Monoclinic WMo2C3 from first principles

The starting structure is that of MoC (P-6m2), with 1/3 of the Mo replaced by W in one ordered arrangement.

r2SCAN: meta-GGA DFT (VASP), gave the structure
PBEsol: plane-wave DFT (GPAW), relaxed for itself
PET-OMat-S: machine-learned potential, relaxed for itself

Computing times, on virtual CPUs of a shared Intel Xeon server
Method | k-points | One run
r2SCAN (VASP) | 13×13×6 | not given
r2SCAN (GPAW) | 13×13×6 | 3.7 min on 8 CPUs
PBEsol (GPAW) | 13×13×6 | 4.9 min on 2 CPUs
PET-OMat-S | n/a | under 1 s on 1 CPU
One run is the wall time to compute the 6-atom cell from scratch, at fixed geometry with those k-points, plus any analysis of its bands, orbitals and charges, which differs between methods.

The formation energy's elemental references include diamond-cubic C. The density of states is a broadened average over interpolated bands, and can be 20% or more from the value at the Fermi level itself.

Property | r2SCAN | PBEsol | PET-OMat-S
Formation energy (eV/atom) | −0.214 | −0.232 | −0.201
Volume per atom (Å³) | 10.41 | 10.19 | 10.46
Bulk modulus (GPa) | n/a | 384 | 355
Density of states at E_F (states/eV per atom) | 0.18 | 0.19 | n/a
Shear modulus (GPa) | n/a | 270 | 239
Debye temperature from elasticity (K) | n/a | 747 | 706

It has no band gap in r2SCAN, and the states at the Fermi level are mainly Mo d and W d.

At 0 K, PET-OMat-S finds no imaginary vibration in a supercell of 48 atoms.

The crystal is monoclinic (Cm). Its primitive cell in extended XYZ format, in Å:
6
Lattice="3.7906 -1.4577 0.0022 3.7906 1.4577 0.0022 -1.2585 0 5.6493" pbc="T T T"
C -0.07 0 2.203
C 2.038 0 4.08
C 5.408 0 0.314
Mo 0.001 0 0.002
Mo 2.11 0 1.878
W 4.212 0 3.772